Relaxed structures from a DFT study of interstitial Ta in GaSb (F-43m)

They can include metastable forms and reference structures, such as a clean host or a free molecule. Learned potentials proposed many of the starting structures, and made any amorphous part.

A periodic cell (Ga27Sb27Ta, charge +3), relaxed in r2SCAN+rVV10:
55
Lattice="9.157 0 -9.157 0 9.157 -9.157 9.157 9.157 0" pbc="T T T"
Sb 10.646 10.655 -16.801
Sb 13.729 13.701 -16.77
Sb 16.772 16.797 -16.769
Ga 12.165 9.172 -15.268
Sb 10.68 7.641 -13.709
Sb 7.618 10.734 -13.707
Sb 13.71 10.732 -13.736
Sb 10.673 13.7 -13.728
Ta 13.703 13.689 -13.744
Sb 16.862 13.716 -13.741
Sb 13.729 16.998 -13.712
Ga 15.202 15.323 -12.284
Ga 12.202 6.113 -12.196
Ga 9.095 9.135 -12.245
Ga 15.268 9.177 -12.189
Ga 12.102 12.173 -12.052
Sb 10.684 4.588 -10.678
Sb 7.603 7.603 -10.674
Sb 13.725 7.635 -10.684
Sb 4.578 10.734 -10.673
Sb 16.794 10.658 -10.66
Sb 7.618 13.747 -10.682
Sb 10.67 16.798 -10.672
Sb 10.597 10.597 -10.617
Sb 13.716 13.707 -10.622
Ga 9.131 6.059 -9.161
Ga 6.029 9.136 -9.184
Ga 6.143 3.007 -9.134
Ga 12.158 3.02 -9.14
Ga 3.023 6.149 -9.139
Ga 15.27 6.137 -9.142
Ga 12.253 9.149 -9.123
Ga 9.14 12.264 -9.143
Ga 9.134 18.275 -9.147
Sb 10.644 7.625 -7.657
Sb 7.663 10.598 -7.69
Sb 7.612 4.588 -7.61
Sb 4.568 7.64 -7.601
Sb 13.711 10.72 -7.619
Sb 10.685 13.741 -7.626
Ga 6.256 12.18 -6.163
Ga 6.15 0.082 -6.144
Ga 9.146 3.015 -6.135
Ga 3.057 3.09 -6.085
Ga 6.096 6.114 -6.093
Ga 0.022 6.152 -6.13
Ga 12.24 6.275 -6.044
Ga 9.176 9.149 -6.047
Sb 4.565 4.616 -4.571
Sb 7.614 7.638 -4.579
Sb 10.676 10.722 -4.587
Ga 6.079 3.099 -3.051
Ga 2.977 0.082 -2.979
Ga 0.01 3.007 -2.995
Ga 9.153 6.14 -3.033

A periodic cell (Ga27Sb27Ta, charge +3, net moment 2 μB), relaxed in r2SCAN+rVV10:
55
Lattice="9.157 0 -9.157 0 9.157 -9.157 9.157 9.157 0" pbc="T T T"
Ga 18.299 18.299 -18.301
Sb 10.651 10.677 -16.796
Sb 13.738 13.73 -16.823
Sb 16.78 16.804 -16.78
Ga 9.166 6.148 -15.29
Ga 12.17 9.174 -15.283
Sb 10.684 7.639 -13.723
Sb 7.616 10.72 -13.715
Sb 13.724 10.704 -13.726
Sb 10.63 13.737 -13.713
Ta 13.72 13.657 -13.73
Sb 16.82 13.736 -13.737
Sb 13.726 16.887 -13.723
Ga 9.123 9.152 -12.254
Ga 9.158 3.026 -12.161
Ga 12.199 6.114 -12.199
Ga 6.108 6.182 -12.185
Ga 15.283 9.173 -12.17
Ga 12.078 12.194 -12.077
Sb 10.677 4.594 -10.681
Sb 13.725 7.635 -10.686
Sb 4.576 10.716 -10.681
Sb 16.794 10.678 -10.655
Sb 7.622 13.736 -10.68
Sb 10.667 16.807 -10.666
Sb 7.643 7.649 -10.647
Sb 10.62 10.601 -10.62
Sb 13.712 13.731 -10.629
Ga 12.157 3.025 -9.159
Ga 15.293 6.146 -9.164
Ga 6.036 9.15 -9.169
Ga 6.135 3.026 -9.132
Ga 3.004 6.148 -9.13
Ga 9.143 6.067 -9.145
Ga 12.258 9.151 -9.125
Ga 9.145 12.254 -9.142
Sb 7.67 10.597 -7.671
Sb 7.61 4.596 -7.611
Sb 4.57 7.635 -7.607
Sb 10.651 7.644 -7.649
Sb 13.717 10.714 -7.613
Sb 10.678 13.735 -7.616
Ga 6.22 12.194 -6.211
Ga 6.137 0.048 -6.131
Ga 9.137 3.03 -6.133
Ga 3.056 3.082 -6.082
Ga 6.089 6.111 -6.089
Ga 12.189 6.191 -6.108
Ga 9.173 9.148 -6.04
Sb 4.565 4.607 -4.565
Sb 7.606 7.638 -4.576
Sb 10.678 10.716 -4.579
Ga 6.084 3.085 -3.052
Ga 2.999 0.046 -3.001
Ga 9.13 6.155 -3.005

A periodic cell (Ga27Sb27Ta, charge +1), relaxed in r2SCAN+rVV10:
55
Lattice="9.157 0 -9.157 0 9.157 -9.157 9.157 9.157 0" pbc="T T T"
Ga 12.212 12.233 -18.287
Sb 10.686 10.7 -16.788
Sb 13.851 13.7 -16.787
Sb 16.8 16.827 -16.794
Ga 12.215 9.207 -15.247
Ga 12.21 15.276 -15.158
Sb 10.698 7.626 -13.752
Sb 13.784 10.807 -13.776
Ta 13.748 13.695 -13.768
Sb 16.802 13.705 -13.824
Sb 7.63 10.695 -13.729
Sb 10.566 13.726 -13.669
Sb 13.72 16.947 -13.727
Ga 9.121 9.101 -12.256
Ga 15.26 9.202 -12.216
Ga 18.298 12.22 -12.208
Ga 15.15 15.263 -12.236
Ga 12.077 12.267 -12.079
Ga 9.12 15.296 -12.136
Sb 10.688 4.584 -10.688
Sb 7.594 7.558 -10.732
Sb 13.76 7.623 -10.699
Sb 10.68 10.557 -10.684
Sb 4.578 10.72 -10.669
Sb 16.79 10.698 -10.684
Sb 7.635 13.713 -10.654
Sb 10.67 16.822 -10.671
Sb 13.668 13.73 -10.572
Ga 9.16 0.03 -9.155
Ga 9.15 6.083 -9.164
Ga 6.048 9.086 -9.22
Ga 9.193 12.167 -9.188
Ga 6.124 3.035 -9.143
Ga 2.979 6.139 -9.118
Ga 12.263 9.104 -9.128
Ga 6.156 15.285 -9.149
Sb 7.733 10.492 -7.735
Sb 7.623 4.583 -7.626
Sb 4.559 7.635 -7.61
Sb 10.726 7.556 -7.619
Sb 13.729 10.697 -7.634
Sb 10.656 13.714 -7.631
Ga 6.336 12.135 -6.309
Ga 6.133 0.047 -6.134
Ga 9.139 3.031 -6.126
Ga 3.057 3.065 -6.104
Ga 6.101 6.105 -6.102
Ga 9.223 9.079 -6.057
Ga 9.154 15.283 -6.145
Sb 4.579 4.584 -4.578
Sb 7.614 7.632 -4.565
Sb 10.666 10.716 -4.589
Ga 6.106 3.065 -3.052
Ga 3.055 6.105 -3.052
Ga 3.004 0.07 -3.01

A periodic cell (Ga27Sb27Ta, charge +1, net moment 2 μB), relaxed in r2SCAN+rVV10:
55
Lattice="9.157 0 -9.157 0 9.157 -9.157 9.157 9.157 0" pbc="T T T"
Ga 12.196 12.193 -18.301
Ga 15.278 15.263 -18.296
Ga 18.307 18.308 -18.308
Sb 10.676 10.676 -16.791
Sb 13.769 13.692 -16.774
Sb 16.784 16.798 -16.786
Ga 12.198 9.162 -15.276
Ga 9.168 12.196 -15.271
Sb 13.764 10.692 -13.766
Sb 16.816 13.704 -13.768
Sb 10.692 7.619 -13.746
Sb 7.638 10.708 -13.73
Sb 10.669 13.728 -13.712
Ta 13.713 13.77 -13.715
Sb 13.725 16.96 -13.727
Ga 9.135 9.123 -12.255
Ga 9.156 15.282 -12.185
Ga 15.202 15.318 -12.235
Ga 12.16 12.161 -12.12
Sb 10.69 4.57 -10.689
Sb 7.619 7.596 -10.708
Sb 13.749 7.616 -10.689
Sb 10.661 10.606 -10.676
Sb 4.585 10.705 -10.672
Sb 16.79 10.677 -10.677
Sb 7.634 13.735 -10.679
Sb 10.673 16.804 -10.675
Sb 13.698 13.726 -10.609
Ga 9.144 6.061 -9.171
Ga 6.074 9.116 -9.19
Ga 9.178 12.207 -9.181
Ga 15.278 12.186 -9.154
Ga 3.01 6.129 -9.135
Ga 12.253 9.132 -9.147
Sb 10.679 7.609 -7.658
Sb 7.69 10.592 -7.704
Sb 7.626 4.573 -7.622
Sb 4.575 7.624 -7.624
Sb 13.726 10.702 -7.636
Sb 10.668 13.728 -7.629
Ga 6.232 12.126 -6.188
Ga 6.138 0.054 -6.14
Ga 3.053 3.064 -6.102
Ga 6.105 6.1 -6.101
Ga 12.226 6.218 -6.078
Ga 9.186 9.123 -6.084
Ga 9.149 15.273 -6.124
Sb 4.578 4.581 -4.578
Sb 7.63 7.627 -4.579
Sb 10.668 10.704 -4.591
Ga 6.104 3.064 -3.05
Ga 3.054 6.1 -3.05
Ga 2.999 0.064 -3.007
Ga 6.12 9.162 -3.042
Ga 9.151 12.188 -3.036

A periodic cell (Ga27Sb27Ta, charge -1), relaxed in r2SCAN+rVV10:
55
Lattice="9.157 0 -9.157 0 9.157 -9.157 9.157 9.157 0" pbc="T T T"
Sb 10.686 10.694 -16.777
Sb 13.766 13.749 -16.837
Sb 16.796 16.802 -16.792
Ga 12.229 15.265 -15.251
Ga 9.176 12.22 -15.24
Sb 10.677 7.616 -13.754
Sb 13.779 10.596 -13.76
Sb 7.633 10.687 -13.742
Ta 13.717 13.744 -13.72
Sb 10.637 13.788 -13.698
Sb 16.824 13.757 -13.745
Sb 13.723 16.877 -13.737
Ga 12.208 6.104 -12.205
Ga 9.154 9.139 -12.229
Ga 6.108 12.203 -12.206
Ga 12.212 12.183 -12.193
Ga 9.148 15.272 -12.181
Ga 15.218 15.272 -12.234
Sb 10.683 4.564 -10.688
Sb 7.605 7.605 -10.718
Sb 13.754 7.617 -10.676
Sb 4.573 10.682 -10.684
Sb 10.696 10.672 -10.699
Sb 16.786 10.687 -10.68
Sb 7.632 13.74 -10.681
Sb 10.67 16.804 -10.672
Sb 13.719 13.785 -10.616
Ga 9.149 6.093 -9.162
Ga 6.093 9.136 -9.167
Ga 12.225 9.138 -9.155
Ga 3.059 12.2 -9.15
Ga 9.173 12.219 -9.174
Ga 15.249 12.207 -9.167
Ga 9.162 0.016 -9.148
Ga 6.136 15.258 -9.147
Ga 12.173 15.267 -9.146
Sb 7.647 10.668 -7.652
Sb 7.627 4.565 -7.626
Sb 4.562 7.627 -7.633
Sb 10.702 7.605 -7.619
Sb 13.737 10.685 -7.635
Sb 10.678 13.736 -7.63
Ga 6.112 0.009 -6.118
Ga 6.105 6.105 -6.107
Ga 3.04 9.149 -6.114
Ga 9.163 9.137 -6.095
Ga 6.137 12.171 -6.125
Ga 12.209 12.204 -6.106
Ga 9.144 15.249 -6.127
Sb 4.578 4.575 -4.578
Sb 7.631 7.627 -4.568
Sb 10.678 10.685 -4.579
Ga 9.145 12.199 -3.062
Ga 3.03 0.012 -3.04
Ga 6.124 9.144 -3.032

A periodic cell (Ga27Sb27Ta, charge -1, net moment 2 μB), relaxed in r2SCAN+rVV10 with forces of up to 0.23 eV/Å left:
55
Lattice="9.157 0 -9.157 0 9.157 -9.157 9.157 9.157 0" pbc="T T T"
Ga 12.297 12.309 -18.182
Ga 15.236 15.29 -18.186
Sb 16.807 16.868 -16.767
Sb 10.722 10.777 -16.695
Sb 14.101 13.521 -16.573
Ga 12.097 15.115 -15.255
Ga 18.212 15.256 -15.216
Ga 15.229 18.301 -15.238
Ga 12.281 9.28 -15.145
Sb 16.599 13.499 -14.005
Sb 14.054 10.9 -13.928
Sb 10.673 7.646 -13.742
Sb 7.583 10.702 -13.72
Ta 13.615 13.719 -13.698
Sb 13.649 16.803 -13.73
Sb 10.449 13.885 -13.573
Ga 12.06 12.175 -12.285
Ga 12.17 6.14 -12.162
Ga 9.1 9.122 -12.248
Ga 15.2 9.249 -12.196
Ga 18.22 12.266 -12.246
Ga 15.207 15.18 -12.207
Sb 7.604 7.498 -10.782
Sb 10.689 4.544 -10.668
Sb 10.698 10.623 -10.745
Sb 16.776 10.723 -10.661
Sb 13.743 7.641 -10.648
Sb 4.576 10.735 -10.647
Sb 7.558 13.785 -10.611
Sb 13.576 13.751 -10.617
Sb 10.646 16.904 -10.611
Ga 6.069 9.05 -9.284
Ga 9.301 12.31 -9.29
Ga 9.14 6.048 -9.164
Ga 15.217 12.235 -9.175
Ga 9.175 0.138 -9.076
Ga 2.984 6.195 -9.086
Ga 12.225 9.146 -9.136
Sb 8.153 10.228 -8.13
Sb 7.588 4.582 -7.615
Sb 10.757 7.514 -7.641
Sb 4.564 7.709 -7.596
Sb 13.716 10.703 -7.609
Sb 10.656 13.787 -7.572
Ga 6.628 11.603 -6.619
Ga 3.051 3.085 -6.085
Ga 6.09 6.145 -6.103
Ga 9.295 9.035 -6.053
Ga 9.136 3.099 -6.047
Sb 4.56 4.638 -4.554
Sb 7.569 7.719 -4.563
Sb 10.661 10.735 -4.571
Ga 3.02 0.057 -3.017
Ga 6.086 3.09 -3.035
Ga 9 6.277 -2.895

A periodic cell (Ga27Sb27Ta, net moment 1 μB), relaxed in r2SCAN+rVV10 with forces of up to 0.20 eV/Å left:
55
Lattice="9.157 0 -9.157 0 9.157 -9.157 9.157 9.157 0" pbc="T T T"
Ga 12.262 12.275 -18.23
Ga 15.273 15.258 -18.237
Sb 10.699 10.732 -16.761
Sb 16.793 16.844 -16.788
Sb 13.947 13.614 -16.647
Ga 18.237 15.255 -15.262
Ga 12.233 9.224 -15.226
Ga 9.15 12.216 -15.246
Ga 12.158 15.288 -15.133
Sb 13.902 10.826 -13.892
Sb 16.661 13.615 -13.915
Sb 10.687 7.616 -13.767
Sb 7.619 10.697 -13.734
Ta 13.683 13.775 -13.701
Sb 13.692 16.955 -13.699
Sb 10.522 13.791 -13.633
Ga 9.136 9.117 -12.271
Ga 12.196 6.113 -12.195
Ga 15.234 9.222 -12.228
Ga 18.239 12.265 -12.242
Ga 15.117 15.277 -12.177
Ga 12.141 12.278 -12.143
Sb 7.621 7.533 -10.773
Sb 10.749 10.594 -10.76
Sb 10.691 4.558 -10.685
Sb 13.769 7.614 -10.687
Sb 16.766 10.72 -10.687
Sb 4.58 10.728 -10.65
Sb 7.61 13.723 -10.624
Sb 10.645 16.857 -10.643
Sb 13.643 13.779 -10.52
Ga 6.062 9.042 -9.27
Ga 9.272 12.175 -9.27
Ga 9.15 6.061 -9.167
Ga 9.146 0.087 -9.13
Ga 6.092 3.048 -9.141
Ga 2.945 6.173 -9.074
Ga 12.265 9.117 -9.148
Sb 7.914 10.353 -7.913
Sb 7.616 4.574 -7.618
Sb 10.758 7.532 -7.642
Sb 4.567 7.651 -7.604
Sb 13.721 10.695 -7.624
Sb 10.621 13.725 -7.609
Ga 6.473 11.873 -6.45
Ga 6.104 0.031 -6.114
Ga 3.041 3.068 -6.104
Ga 6.099 6.104 -6.099
Ga 9.275 9.038 -6.067
Sb 4.569 4.588 -4.57
Sb 7.603 7.655 -4.572
Sb 10.642 10.73 -4.583
Ga 2.989 0.096 -2.994
Ga 6.106 3.066 -3.044
Ga 9.069 6.181 -2.941

A periodic cell (Ga27Sb27Ta, charge +2, net moment 3 μB), relaxed in r2SCAN+rVV10:
55
Lattice="9.157 0 -9.157 0 9.157 -9.157 9.157 9.157 0" pbc="T T T"
Sb 10.664 10.684 -16.788
Sb 13.731 13.745 -16.812
Sb 16.783 16.808 -16.784
Ga 9.154 6.137 -15.286
Ga 12.169 9.153 -15.284
Sb 10.676 7.631 -13.729
Sb 13.724 10.647 -13.724
Sb 7.616 10.707 -13.719
Sb 10.643 13.748 -13.721
Ta 13.723 13.741 -13.728
Sb 16.809 13.749 -13.726
Sb 13.727 16.848 -13.727
Ga 9.152 3.031 -12.173
Ga 12.201 6.112 -12.201
Ga 9.143 9.163 -12.241
Ga 15.286 9.152 -12.168
Ga 6.144 6.184 -12.144
Ga 12.138 12.157 -12.132
Sb 10.679 4.589 -10.68
Sb 13.728 7.631 -10.679
Sb 4.573 10.706 -10.681
Sb 16.786 10.683 -10.663
Sb 7.621 13.741 -10.68
Sb 10.665 16.812 -10.665
Sb 7.656 7.679 -10.631
Sb 10.636 10.65 -10.639
Sb 13.721 13.745 -10.637
Ga 12.174 3.031 -9.153
Ga 15.288 6.137 -9.156
Ga 9.145 0.003 -9.144
Ga 6.121 3.031 -9.137
Ga 3.007 6.139 -9.139
Ga 9.143 6.065 -9.146
Ga 6.046 9.165 -9.145
Ga 12.24 9.163 -9.145
Ga 9.146 12.246 -9.145
Sb 10.631 7.676 -7.662
Sb 7.652 10.649 -7.654
Sb 7.612 4.588 -7.612
Sb 4.566 7.627 -7.614
Sb 13.718 10.705 -7.616
Sb 10.677 13.741 -7.62
Ga 6.162 12.158 -6.152
Ga 6.125 0.031 -6.123
Ga 9.143 3.034 -6.119
Ga 3.05 3.073 -6.088
Ga 6.089 6.105 -6.088
Ga 12.15 6.19 -6.148
Ga 9.147 9.162 -6.05
Sb 4.565 4.595 -4.566
Sb 7.614 7.628 -4.569
Sb 10.677 10.706 -4.575
Ga 3.013 0.028 -3.016
Ga 6.089 3.074 -3.049
Ga 9.142 6.141 -3.008

A periodic cell (Ga27Sb27Ta, charge +2, net moment 3 μB), relaxed in r2SCAN+rVV10 with forces of up to 0.12 eV/Å left:
55
Lattice="9.157 0 -9.157 0 9.157 -9.157 9.157 9.157 0" pbc="T T T"
Sb 10.721 10.694 -16.798
Sb 13.768 13.744 -16.793
Sb 16.818 16.781 -16.795
Ga 12.24 15.253 -15.279
Ga 9.183 6.142 -15.228
Ga 6.173 9.139 -15.237
Ga 12.218 9.178 -15.238
Ga 9.199 12.178 -15.241
Sb 13.78 10.698 -13.753
Sb 13.769 16.773 -13.759
Sb 10.711 7.654 -13.729
Sb 7.667 10.681 -13.733
Sb 10.727 13.728 -13.75
Sb 16.823 13.742 -13.743
Ga 6.167 6.128 -12.226
Ga 12.21 6.137 -12.2
Ga 3.147 9.157 -12.216
Ga 9.183 9.161 -12.209
Ga 6.17 12.185 -12.197
Ga 12.221 12.174 -12.223
Ga 9.203 15.216 -12.212
Sb 10.721 4.584 -10.685
Sb 7.66 7.647 -10.699
Sb 13.771 7.625 -10.686
Sb 16.864 10.641 -10.741
Sb 4.612 10.705 -10.672
Sb 10.701 10.682 -10.694
Sb 7.662 13.746 -10.677
Sb 13.781 13.727 -10.724
Sb 10.692 16.827 -10.732
Ga 9.2 6.137 -9.204
Ga 6.168 9.177 -9.182
Ga 12.22 9.152 -9.198
Ga 9.187 12.19 -9.178
Ga 15.373 12.152 -9.229
Ga 6.132 15.257 -9.156
Ga 12.196 15.327 -9.213
Ga 0.04 9.153 -9.129
Ga 3.087 12.225 -9.15
Sb 7.713 4.575 -7.654
Sb 10.729 7.627 -7.653
Sb 13.793 10.643 -7.652
Ta 4.614 4.59 -7.61
Sb 4.608 7.682 -7.636
Sb 7.661 10.7 -7.629
Sb 10.681 13.754 -7.624
Ga 9.2 9.154 -6.158
Ga 6.195 6.167 -6.058
Ga 6.139 12.23 -6.114
Ga 12.188 12.153 -6.049
Sb 7.708 7.659 -4.557
Sb 10.694 10.641 -4.557
Sb 4.608 4.583 -4.536
Ga 0.048 3.084 -3.066
Ga 6.105 9.146 -3.071

A periodic cell (Ga27Sb27Ta, net moment 1 μB), relaxed in r2SCAN+rVV10 with forces of up to 0.17 eV/Å left:
55
Lattice="9.157 0 -9.157 0 9.157 -9.157 9.157 9.157 0" pbc="T T T"
Sb 10.685 10.746 -16.871
Sb 16.834 16.82 -16.85
Sb 13.805 13.718 -16.809
Ga 12.23 9.265 -15.329
Ga 12.22 15.191 -15.301
Ga 6.192 9.021 -15.151
Sb 10.748 7.705 -13.808
Sb 7.671 10.714 -13.785
Sb 13.768 10.722 -13.759
Sb 10.697 13.694 -13.761
Sb 17.012 13.725 -13.84
Sb 13.762 16.653 -13.699
Ga 9.232 9.207 -12.26
Ga 15.31 15.175 -12.293
Ga 3.132 9.096 -12.185
Ga 6.155 12.22 -12.24
Ga 12.317 12.266 -12.176
Ta 7.734 4.595 -10.809
Sb 10.937 4.724 -10.783
Sb 7.665 7.684 -10.77
Sb 13.816 7.669 -10.699
Sb 4.634 10.689 -10.725
Sb 10.742 10.706 -10.693
Sb 7.681 13.748 -10.713
Sb 10.711 16.781 -10.692
Sb 16.533 10.856 -10.523
Sb 13.946 13.526 -10.44
Ga 18.291 9.256 -9.259
Ga 9.205 6.039 -9.249
Ga 3.166 6.086 -9.2
Ga 12.099 9.005 -9.206
Ga 6.133 9.147 -9.195
Ga 9.188 12.202 -9.178
Ga 6.148 15.256 -9.178
Ga 14.777 11.662 -8.718
Sb 7.336 4.375 -7.844
Sb 4.582 7.686 -7.661
Sb 7.662 10.677 -7.664
Sb 10.758 13.73 -7.694
Sb 10.591 7.504 -7.641
Sb 13.323 10.228 -7.196
Ga 9.112 3.128 -6.238
Ga 6.129 6.104 -6.234
Ga 0.125 6.171 -6.211
Ga 9.137 9.129 -6.122
Ga 6.181 12.218 -6.097
Ga 2.942 3.075 -5.978
Sb 4.66 4.576 -4.66
Sb 7.628 7.614 -4.606
Sb 10.675 10.59 -4.51
Ga 3.221 6.227 -3.212
Ga 9.207 6.114 -3.098
Ga 6.156 9.222 -3.073
Ga 0.219 3.048 -2.988
Ga 3.11 3.066 -0.05

A periodic cell (Ga27Sb27Ta, net moment 1 μB), relaxed in r2SCAN+rVV10:
55
Lattice="9.157 0 -9.157 0 9.157 -9.157 9.157 9.157 0" pbc="T T T"
Ga 15.243 15.301 -18.247
Sb 10.677 10.725 -16.781
Sb 13.752 13.73 -16.765
Sb 16.769 16.852 -16.772
Ga 12.272 15.289 -15.261
Ga 18.239 15.289 -15.249
Sb 13.786 10.553 -13.793
Sb 10.807 13.726 -13.756
Sb 10.65 7.636 -13.735
Sb 7.636 10.748 -13.727
Sb 16.763 13.725 -13.747
Sb 13.752 16.851 -13.75
Ga 12.343 12.148 -12.322
Ga 15.253 15.279 -12.266
Ga 9.154 3.069 -12.21
Ga 12.2 6.121 -12.215
Ga 9.141 9.198 -12.219
Ga 9.159 15.29 -12.18
Sb 13.75 13.743 -10.768
Sb 10.68 4.594 -10.684
Sb 7.629 7.631 -10.714
Sb 13.717 7.637 -10.662
Sb 4.583 10.719 -10.683
Sb 10.689 10.749 -10.712
Sb 16.765 10.715 -10.692
Ta 10.649 13.819 -10.704
Sb 10.657 16.963 -10.704
Sb 7.573 13.742 -10.569
Ga 12.213 3.076 -9.153
Ga 9.152 6.121 -9.161
Ga 6.069 9.12 -9.204
Ga 12.202 9.205 -9.158
Ga 15.238 12.24 -9.176
Ga 12.127 15.304 -9.209
Ga 9.121 0.07 -9.131
Ga 9.066 12.188 -9.05
Sb 4.531 7.59 -7.684
Sb 7.63 4.591 -7.639
Sb 10.707 7.628 -7.639
Sb 7.615 10.568 -7.611
Sb 13.724 10.73 -7.641
Sb 10.599 13.755 -7.575
Ga 3.002 9.115 -6.153
Ga 6.107 0.077 -6.1
Ga 9.176 3.099 -6.083
Ga 6.082 6.097 -6.124
Ga 9.199 9.106 -6.069
Ga 6.12 12.167 -6.12
Ga 12.193 12.232 -6.117
Sb 4.567 4.59 -4.576
Sb 7.645 7.578 -4.567
Sb 10.676 10.712 -4.591
Ga 3.079 0.064 -3.08
Ga 6.115 3.091 -3.033
Ga 6.14 9.103 -3.017

A periodic cell (Ga27Sb27Ta, charge -1), relaxed in r2SCAN+rVV10 with forces of up to 0.25 eV/Å left:
55
Lattice="9.157 0 -9.157 0 9.157 -9.157 9.157 9.157 0" pbc="T T T"
Sb 10.707 10.648 -16.868
Sb 16.718 16.676 -16.93
Sb 13.545 13.824 -16.645
Ga 15.181 12.276 -15.27
Ga 18.273 15.263 -15.285
Ga 12.198 9.156 -15.242
Sb 8.139 10.224 -14.285
Sb 10.753 7.522 -13.731
Sb 13.678 10.738 -13.731
Sb 10.593 13.809 -13.696
Sb 16.738 13.77 -13.731
Sb 13.7 16.883 -13.709
Ga 6.641 11.676 -12.824
Ga 9.132 3.134 -12.169
Ga 6.067 6.152 -12.22
Ga 9.272 9.062 -12.19
Ga 15.19 9.212 -12.193
Ga 12.16 12.271 -12.211
Ga 12.142 6.103 -12.097
Sb 4.856 10.94 -10.999
Sb 7.394 13.52 -11.016
Sb 7.553 7.728 -10.696
Sb 16.733 10.742 -10.688
Sb 10.609 10.771 -10.691
Sb 13.682 13.807 -10.678
Sb 10.643 16.839 -10.722
Sb 13.641 7.788 -10.623
Sb 10.495 4.688 -10.518
Ga 12.159 3.048 -9.16
Ga 6.064 3.112 -9.158
Ga 15.107 6.064 -9.161
Ga 18.242 9.158 -9.205
Ga 6.007 9.305 -9.221
Ga 9.013 12.327 -9.235
Ga 2.986 6.173 -9.141
Ga 9.012 6.261 -9.062
Ga 12.114 9.286 -9.105
Sb 7.554 10.78 -7.652
Sb 7.538 4.653 -7.584
Sb 4.563 7.682 -7.639
Sb 10.591 7.765 -7.579
Sb 13.697 10.777 -7.603
Sb 10.65 13.741 -7.646
Ga 9.281 3.162 -6.276
Ga 15.197 9.064 -6.267
Ga 9.092 9.323 -6.069
Ga 3.093 3.186 -6.003
Ga 6.035 6.143 -5.992
Ga 12.08 6.248 -6.016
Sb 7.584 7.743 -4.575
Sb 10.666 10.793 -4.543
Sb 4.867 4.383 -4.373
Ga 3.073 0.149 -2.996
Ga 8.999 6.135 -3.026
Ta 4.472 4.6 -1.492

A periodic cell (Ga27Sb27Ta, charge -1, net moment 2 μB), relaxed in r2SCAN+rVV10 with forces of up to 0.24 eV/Å left:
55
Lattice="9.157 0 -9.157 0 9.157 -9.157 9.157 9.157 0" pbc="T T T"
Sb 10.688 10.653 -16.857
Sb 16.75 16.689 -16.904
Sb 13.554 13.824 -16.693
Ga 12.203 9.165 -15.25
Ga 15.18 12.271 -15.281
Sb 8.124 10.271 -14.254
Sb 10.733 7.538 -13.754
Sb 13.679 10.734 -13.723
Sb 10.623 13.819 -13.696
Sb 16.719 13.769 -13.728
Sb 13.701 16.906 -13.716
Ga 6.58 11.647 -12.763
Ga 9.116 3.128 -12.17
Ga 12.064 5.996 -12.196
Ga 6.065 6.179 -12.221
Ga 9.271 9.075 -12.184
Ga 15.195 9.178 -12.2
Ga 12.174 12.278 -12.203
Sb 7.407 13.54 -10.996
Sb 4.843 10.931 -10.933
Sb 13.643 7.662 -10.679
Sb 7.548 7.758 -10.693
Sb 16.716 10.732 -10.686
Sb 10.635 10.764 -10.689
Sb 13.691 13.826 -10.676
Sb 10.641 16.837 -10.718
Sb 10.443 4.726 -10.519
Ga 6.063 3.121 -9.159
Ga 12.091 3.058 -9.189
Ga 18.245 9.162 -9.215
Ga 5.998 9.289 -9.191
Ga 9.024 12.308 -9.225
Ga 2.981 6.174 -9.135
Ga 12.159 9.239 -9.139
Ga 6.044 15.183 -9.143
Ga 8.987 6.308 -9.038
Sb 7.537 4.666 -7.589
Sb 4.558 7.674 -7.625
Sb 10.608 7.789 -7.58
Sb 7.56 10.774 -7.647
Sb 13.708 10.77 -7.614
Sb 10.655 13.736 -7.641
Ga 9.276 3.187 -6.266
Ga 15.205 9.083 -6.256
Ga 9.111 9.335 -6.07
Ga 9.114 15.233 -6.12
Ga 3.104 3.184 -6
Ga 6.046 6.16 -6.007
Ga 12.093 6.258 -6.031
Sb 7.607 7.748 -4.588
Sb 10.675 10.804 -4.531
Sb 4.889 4.412 -4.382
Ga 3.073 0.154 -2.98
Ga 9.02 6.14 -3.042
Ta 4.439 4.595 -1.493

A periodic cell (Ga27Sb27Ta, charge +1, net moment 2 μB), relaxed in r2SCAN+rVV10 with forces of up to 0.21 eV/Å left:
55
Lattice="9.157 0 -9.157 0 9.157 -9.157 9.157 9.157 0" pbc="T T T"
Sb 10.664 10.678 -16.843
Sb 13.698 13.776 -16.79
Sb 16.795 16.836 -16.784
Sb 10.688 7.658 -13.79
Sb 7.683 10.65 -13.821
Sb 13.698 10.723 -13.762
Sb 10.648 13.761 -13.758
Sb 16.735 13.765 -13.767
Sb 13.696 16.814 -13.75
Ga 18.232 12.205 -12.251
Ga 12.107 6.154 -12.172
Ga 9.159 9.15 -12.224
Ga 15.245 9.202 -12.249
Ga 12.181 12.247 -12.23
Ga 15.228 15.293 -12.227
Sb 10.449 4.693 -10.713
Sb 7.597 7.665 -10.705
Sb 13.72 7.723 -10.688
Sb 4.649 10.716 -10.733
Sb 10.65 10.718 -10.72
Sb 16.73 10.713 -10.69
Sb 7.59 13.754 -10.706
Sb 13.705 13.77 -10.709
Sb 10.672 16.803 -10.718
Ga 12.028 3.135 -9.207
Ga 12.157 9.211 -9.157
Ga 9.134 12.217 -9.171
Ga 15.22 12.256 -9.169
Ga 12.19 15.286 -9.177
Ga 9.06 6.195 -9.081
Ga 15.256 6.195 -9.138
Ga 6.129 9.189 -9.149
Sb 4.585 7.644 -7.666
Sb 10.668 13.756 -7.655
Sb 7.582 4.602 -7.614
Sb 10.648 7.693 -7.63
Sb 7.63 10.712 -7.633
Sb 13.706 10.723 -7.646
Ga 9.167 3.075 -6.159
Ga 3.083 9.178 -6.157
Ga 6.109 6.155 -6.09
Ga 12.148 6.15 -6.119
Ga 9.153 9.211 -6.089
Ga 15.211 9.174 -6.129
Ga 6.083 12.218 -6.135
Ga 12.181 12.234 -6.104
Ga 9.143 15.255 -6.118
Sb 4.601 4.597 -4.593
Sb 7.619 7.684 -4.587
Sb 10.669 10.732 -4.566
Ga 6.172 3.012 -3.164
Ga 3.038 0.052 -3.057
Ga 9.122 6.135 -3.087
Ta 4.485 4.597 -1.535
Ga 9.129 9.17 -0.074
